Relaxed structures: MgGa3

In MgGa3, one Mg atom in 6 was replaced by Al, Cd or Pb. All runs used one cell of 24 atoms, in which the atoms and the lattice relaxed.

MgGa3 (P63/mmc), relaxed in r2SCAN (VASP):
{"group": "P6_3/mmc", "cell": {"a": 5.9, "c": 4.746}, "sites": [["Ga", "6h", 0.1622, 0.3245, 0.75], ["Mg", "2c", "1/3", "2/3", 0.25]]}

MgGa3 (P63/mmc), relaxed in PBEsol (GPAW):
{"group": "P6_3/mmc", "cell": {"a": 5.915, "c": 4.786}, "sites": [["Ga", "6h", 0.1626, 0.3252, 0.25], ["Mg", "2d", "1/3", "2/3", 0.75]]}

Al substituting for Mg in MgGa3 (P63/mmc), 1 in 6, relaxed in r2SCAN (VASP) (doubtful):
{"group": "R32", "cell": {"a": 10.094, "c": 14.542}, "sites": [["Al", "3b", 0, 0, 0.5], ["Ga", "9d", 0, 0.8318, 0], ["Ga", "9e", 0, 0.5083, 0.5], ["Ga", "18f", 0.0001, 0.8318, 0.336], ["Ga", "18f", 0.0042, 0.505, 0.1671], ["Mg", "6c", 0, 0, 0.1688], ["Mg", "9d", 0, 0.3325, 0]]}

Al substituting for Mg in MgGa3 (P63/mmc), 1 in 6, relaxed in PBEsol (GPAW):
{"group": "R32", "cell": {"a": 10.207, "c": 14.404}, "sites": [["Al", "3b", 0, 0, 0.5], ["Ga", "9d", 0, 0.8299, 0], ["Ga", "9e", 0, 0.5073, 0.5], ["Ga", "18f", 0.001, 0.8321, 0.3346], ["Ga", "18f", 0.0034, 0.5046, 0.1663], ["Mg", "6c", 0, 0, 0.1671], ["Mg", "9d", 0, 0.3317, 0]]}

Cd substituting for Mg in MgGa3 (P63/mmc), 1 in 6, relaxed in r2SCAN (VASP) (doubtful):
{"group": "R32", "cell": {"a": 10.246, "c": 14.41}, "sites": [["Cd", "3b", 0, 0, 0.5], ["Ga", "9d", 0, 0.8298, 0], ["Ga", "9e", 0, 0.5027, 0.5], ["Ga", "18f", 0.0003, 0.5063, 0.8306], ["Ga", "18f", 0.0012, 0.8278, 0.6702], ["Mg", "6c", 0, 0, 0.1664], ["Mg", "9d", 0, 0.3358, 0]]}

Cd substituting for Mg in MgGa3 (P63/mmc), 1 in 6, relaxed in PBEsol (GPAW):
{"group": "R32", "cell": {"a": 10.272, "c": 14.426}, "sites": [["Cd", "3b", 0, 0, 0.5], ["Ga", "9d", 0, 0.8294, 0], ["Ga", "9e", 0, 0.5044, 0.5], ["Ga", "18f", 0, 0.8293, 0.6682], ["Ga", "18f", 0.0008, 0.5043, 0.1675], ["Mg", "6c", 0, 0, 0.1665], ["Mg", "9d", 0, 0.3336, 0]]}

Pb substituting for Mg in MgGa3 (P63/mmc), 1 in 6, relaxed in r2SCAN (VASP) (doubtful):
{"group": "R32", "cell": {"a": 10.19, "c": 15.092}, "sites": [["Ga", "9d", 0, 0.8388, 0], ["Ga", "9e", 0, 0.4768, 0.5], ["Ga", "18f", 0.0104, 0.8254, 0.6842], ["Ga", "18f", 0.0127, 0.5269, 0.8139], ["Mg", "6c", 0, 0, 0.1655], ["Mg", "9d", 0, 0.3522, 0], ["Pb", "3b", 0, 0, 0.5]]}

Pb substituting for Mg in MgGa3 (P63/mmc), 1 in 6, relaxed in PBEsol (GPAW):
{"group": "R32", "cell": {"a": 10.287, "c": 14.747}, "sites": [["Ga", "9d", 0, 0.8342, 0], ["Ga", "9e", 0, 0.4919, 0.5], ["Ga", "18f", 0.0048, 0.8254, 0.6749], ["Ga", "18f", 0.0093, 0.5155, 0.8267], ["Mg", "6c", 0, 0, 0.1668], ["Mg", "9d", 0, 0.3421, 0], ["Pb", "3b", 0, 0, 0.5]]}
